Relaxed structures: W3Mo3Co7

A uniaxial stress strained W3Mo3Co7 along [0001]. Positive strain is tensile. The atoms and the rest of the lattice relaxed, so that the only stress is the imposed one.

W3Mo3Co7 (R3m), spin-polarized, relaxed in PBEsol (VASP):
{"group": "R3m", "cell": {"a": 4.688, "c": 25.285}, "sites": [["Co", "3a", 0, 0, 0], ["Co", "9b", 0.0001, 0.5, 0.5901], ["Co", "9b", 0.0004, 0.5002, 0.4099], ["Mo", "3a", 0, 0, 0.1659], ["Mo", "3a", 0, 0, 0.6536], ["Mo", "3a", 0, 0, 0.8342], ["W", "3a", 0, 0, 0.346], ["W", "3a", 0, 0, 0.45], ["W", "3a", 0, 0, 0.5503]]}

W3Mo3Co7 (R3m), +1% uniaxial strain along [0001], spin-polarized, relaxed in PBEsol (VASP):
{"group": "R3m", "cell": {"a": 4.677, "c": 25.538}, "sites": [["Co", "3a", 0, 0, 0], ["Co", "9b", 0.1667, 0.3334, 0.7431], ["Co", "9b", 0.1668, 0.3337, 0.9235], ["Mo", "3a", 0, 0, 0.1656], ["Mo", "3a", 0, 0, 0.3466], ["Mo", "3a", 0, 0, 0.8343], ["W", "3a", 0, 0, 0.4498], ["W", "3a", 0, 0, 0.55], ["W", "3a", 0, 0, 0.6538]]}

W3Mo3Co7 (R3m), +2% uniaxial strain along [0001], spin-polarized, relaxed in PBEsol (VASP):
{"group": "R3m", "cell": {"a": 4.666, "c": 25.791}, "sites": [["Co", "3a", 0, 0, 0], ["Co", "9b", 0.1667, 0.3333, 0.743], ["Co", "9b", 0.1669, 0.3337, 0.9236], ["Mo", "3a", 0, 0, 0.1654], ["Mo", "3a", 0, 0, 0.3469], ["Mo", "3a", 0, 0, 0.8346], ["W", "3a", 0, 0, 0.4498], ["W", "3a", 0, 0, 0.55], ["W", "3a", 0, 0, 0.6535]]}

W3Mo3Co7 (R3m), +3% uniaxial strain along [0001], spin-polarized, relaxed in PBEsol (VASP):
{"group": "R3m", "cell": {"a": 4.656, "c": 26.044}, "sites": [["Co", "3a", 0, 0, 0.0001], ["Co", "9b", 0.0005, 0.5002, 0.4097], ["Co", "9b", 0.1667, 0.3334, 0.9237], ["Mo", "3a", 0, 0, 0.1651], ["Mo", "3a", 0, 0, 0.6528], ["Mo", "3a", 0, 0, 0.835], ["W", "3a", 0, 0, 0.3468], ["W", "3a", 0, 0, 0.45], ["W", "3a", 0, 0, 0.5502]]}

W3Mo3Co7 (R3m), +3% uniaxial strain along [0001], other dimensions held, spin-polarized, relaxed in PBEsol (VASP):
{"group": "R3m", "cell": {"a": 4.688, "c": 26.044}, "sites": [["Co", "3a", 0, 0, 0.9999], ["Co", "9b", 0, 0.5, 0.4098], ["Co", "9b", 0.1668, 0.3337, 0.9235], ["Mo", "3a", 0, 0, 0.1652], ["Mo", "3a", 0, 0, 0.347], ["Mo", "3a", 0, 0, 0.8347], ["W", "3a", 0, 0, 0.4497], ["W", "3a", 0, 0, 0.5501], ["W", "3a", 0, 0, 0.6535]]}
